Relaxed structures: W2MoSi6

Biaxial strain was applied to W2MoSi6 in the (001) plane. Positive strain is tensile. Indices refer to the conventional cell of the ordered crystal (C2/m). On the tetragonal axes of the simpler crystal in which Mo and W aren't told apart, (001) is of the type {101}. The atoms and the rest of the lattice relaxed, so that the only stress is the imposed one.

W2MoSi6 (C2/m), -1.5% biaxial strain in the (001) plane, relaxed in PBE (VASP):
{"group": "C2/m", "cell": {"a": 8.378, "b": 3.177, "c": 9.721, "beta": 111.88}, "sites": [["Mo", "2a", 0, 0, 0], ["Si", "4i", 0.1656, 0.5, 0.8887], ["Si", "4i", 0.1657, 0.5, 0.2208], ["Si", "4i", 0.1658, 0.5, 0.5554], ["W", "4i", 0, 0, 0.6669]]}

W2MoSi6 (C2/m), -3% biaxial strain in the (001) plane, relaxed in PBE (VASP):
{"group": "C2/m", "cell": {"a": 8.25, "b": 3.128, "c": 9.772, "beta": 111.46}, "sites": [["Mo", "2a", 0, 0, 0], ["Si", "4i", 0.1658, 0.5, 0.8885], ["Si", "4i", 0.1659, 0.5, 0.2205], ["Si", "4i", 0.166, 0.5, 0.5551], ["W", "4i", 0, 0, 0.333]]}

W2MoSi6 (C2/m), -4.5% biaxial strain in the (001) plane, relaxed in PBE (VASP):
{"group": "C2/m", "cell": {"a": 8.123, "b": 3.08, "c": 9.833, "beta": 111.04}, "sites": [["Mo", "2a", 0, 0, 0], ["Si", "4i", 0.166, 0.5, 0.22], ["Si", "4i", 0.166, 0.5, 0.8883], ["Si", "4i", 0.1662, 0.5, 0.5547], ["W", "4i", 0, 0, 0.3329]]}

W2MoSi6 (C2/m), -4.5% biaxial strain in the (001) plane, other dimensions held, relaxed in PBE (VASP):
{"group": "C2/m", "cell": {"a": 8.123, "b": 3.08, "c": 9.616, "beta": 111.38}, "sites": [["Mo", "2a", 0, 0, 0], ["Si", "4i", 0.1664, 0.5, 0.8888], ["Si", "4i", 0.1664, 0.5, 0.2204], ["Si", "4i", 0.1666, 0.5, 0.5552], ["W", "4i", 0, 0, 0.3329]]}
